Ge2SbTe3 (P21/m)

This crystal was modelled from Ge2SbSe3 (P21/m) by replacing Se by Te.

We optimised the atoms and lattice with plane-wave r2SCAN+rVV10 in our DFT code, keeping the symmetry. We then ran the hybrid HSE06 (our DFT code) and the hybrid HISS+SOC (our DFT code) on the result. For comparison we relaxed it with rVV10 (our DFT code).

Computing times, on virtual CPUs of a shared AMD EPYC server
Method | k-points | One run
r2SCAN+rVV10 (our DFT code) | 4×9×3 | 69 s on 2 CPUs
r2SCAN+rVV10 (VASP) | 4×9×3 | not given
rVV10 (our DFT code) | 4×9×3 | 96 s on 1 CPU
r2SCAN (our DFT code) | 4×9×3 | 68 s on 1 CPU
HSE06 (our DFT code) | 4×9×3 | 81 s on 8 CPUs
HISS+SOC (our DFT code) | 4×9×3 | 5.3 min on 16 CPUs
One run is the wall time to compute the 12-atom cell from scratch, at fixed geometry with those k-points, plus any analysis of its bands, orbitals and charges, which differs between methods.

HSE06 tends to make a metal's bands too wide and its moments too large, so a GGA is often nearer to measurement. HISS+SOC tends to make a metal's bands too wide and its moments too large, so a GGA is often nearer to measurement. HISS is a doubly range-separated hybrid on PBE, with exact exchange only at middle range. The density of states is a broadened average over interpolated bands, and can be 20% or more from the value at the Fermi level itself.

Method | Formation energy (eV/atom) | Volume per atom (Å³) | Density of states within 0.4 eV of E_F (states/eV per atom)
r2SCAN+rVV10 | 0.014 | 30.35 | 0.25
HSE06 | n/a | n/a | 0.21
rVV10 | −0.007 | 31.78 | 0.29
HISS+SOC | n/a | n/a | 0.21

It has no band gap in r2SCAN+rVV10. It has none in HSE06 or HISS+SOC either.

The crystal is monoclinic (P21/m). Its primitive cell in extended XYZ format, in Å:
12
Lattice="8.6107 0 -0.0368 0 3.9755 0 -0.1693 0 10.64" pbc="T T T"
Ge 0.187 2.982 1.599
Ge 8.254 0.994 9.005
Ge 5.327 2.982 4.899
Ge 3.115 0.994 5.704
Te 1.361 2.982 6.113
Te 7.081 0.994 4.49
Te 1.368 2.982 9.865
Te 7.073 0.994 0.738
Te 4.046 2.982 2.191
Te 4.396 0.994 8.412
Sb 6.236 2.982 7.583
Sb 2.206 0.994 3.02